Relaxed structures: Au2Ag3

Films of Au2Ag3 with (010) faces were cut to different thicknesses. Each has the bulk's composition, and bare surfaces. The in-plane lattice was held at the bulk's, and all atoms relaxed.

The (010) surface of Au2Ag3 (Immm), 4.1 Å film, relaxed in r2SCAN (VASP):
10
Lattice="14.5212 0 0 0 2.9053 0 0 0 15.0448" pbc="T T F"
Ag 7.261 1.453 6.327
Ag 4.263 1.453 6.462
Ag 10.258 1.453 6.462
Au 1.42 1.453 6.698
Au 13.101 1.453 6.698
Au 5.84 0 8.347
Au 8.681 0 8.347
Ag 2.998 0 8.583
Ag 11.524 0 8.583
Ag 0 0 8.718

The (010) surface of Au2Ag3 (Immm), 4.1 Å film, relaxed in PBEsol (VASP):
10
Lattice="14.3457 0 0 0 2.8513 0 0 0 15.0448" pbc="T T F"
Ag 7.173 1.426 6.365
Ag 4.222 1.426 6.479
Ag 10.124 1.426 6.479
Au 1.405 1.426 6.676
Au 12.941 1.426 6.676
Au 5.768 0 8.369
Au 8.578 0 8.369
Ag 2.951 0 8.566
Ag 11.395 0 8.566
Ag 0 0 8.679

The (010) surface of Au2Ag3 (Immm), 6.1 Å film, relaxed in r2SCAN (VASP):
15
Lattice="14.5212 0 0 0 2.9053 0 0 0 17.0897" pbc="T T F"
Au 1.454 1.453 6.507
Ag 4.313 1.453 6.516
Ag 10.208 1.453 6.516
Au 13.067 1.453 6.507
Ag 7.261 1.453 6.575
Ag 0 0 8.545
Ag 2.877 0 8.545
Au 5.756 0 8.545
Au 8.766 0 8.545
Ag 11.644 0 8.545
Ag 7.261 1.453 10.515
Au 1.454 1.453 10.583
Ag 4.313 1.453 10.573
Ag 10.208 1.453 10.573
Au 13.067 1.453 10.583

The (010) surface of Au2Ag3 (Immm), 6.1 Å film, relaxed in PBEsol (VASP):
15
Lattice="14.3457 0 0 0 2.8513 0 0 0 17.0897" pbc="T T F"
Au 1.43 1.426 6.522
Ag 4.261 1.426 6.537
Ag 10.084 1.426 6.537
Au 12.915 1.426 6.522
Ag 7.173 1.426 6.579
Ag 0 0 8.545
Ag 2.843 0 8.545
Au 5.696 0 8.545
Au 8.649 0 8.545
Ag 11.503 0 8.545
Ag 7.173 1.426 10.51
Au 1.43 1.426 10.568
Ag 4.261 1.426 10.552
Ag 10.084 1.426 10.552
Au 12.915 1.426 10.568

The (010) surface of Au2Ag3 (Immm), 8.2 Å film, relaxed in r2SCAN (VASP):
20
Lattice="14.5212 0 0 0 2.9053 0 0 0 19.1345" pbc="T T F"
Au 1.431 1.453 6.544
Ag 4.283 1.453 6.503
Ag 7.261 1.453 6.489
Ag 10.238 1.453 6.503
Au 13.09 1.453 6.544
Au 5.78 0 8.472
Au 8.741 0 8.472
Ag 0 0 8.604
Ag 2.887 0 8.561
Ag 11.634 0 8.561
Ag 7.261 1.453 10.53
Ag 4.373 1.453 10.574
Ag 10.148 1.453 10.574
Au 1.48 1.453 10.663
Au 13.041 1.453 10.663
Ag 0 0 12.645
Ag 2.977 0 12.632
Au 5.829 0 12.591
Au 8.692 0 12.591
Ag 11.544 0 12.632

The (010) surface of Au2Ag3 (Immm), 8.2 Å film, relaxed in PBEsol (VASP):
20
Lattice="14.3457 0 0 0 2.8513 0 0 0 19.1345" pbc="T T F"
Ag 4.236 1.426 6.53
Ag 7.173 1.426 6.513
Ag 10.109 1.426 6.53
Au 1.415 1.426 6.562
Au 12.931 1.426 6.562
Au 5.717 0 8.488
Au 8.629 0 8.488
Ag 0 0 8.602
Ag 2.856 0 8.566
Ag 11.489 0 8.566
Ag 7.173 1.426 10.533
Au 1.456 1.426 10.647
Ag 4.316 1.426 10.568
Ag 10.029 1.426 10.568
Au 12.89 1.426 10.647
Ag 0 0 12.622
Ag 2.936 0 12.605
Au 5.758 0 12.572
Au 8.588 0 12.572
Ag 11.409 0 12.605
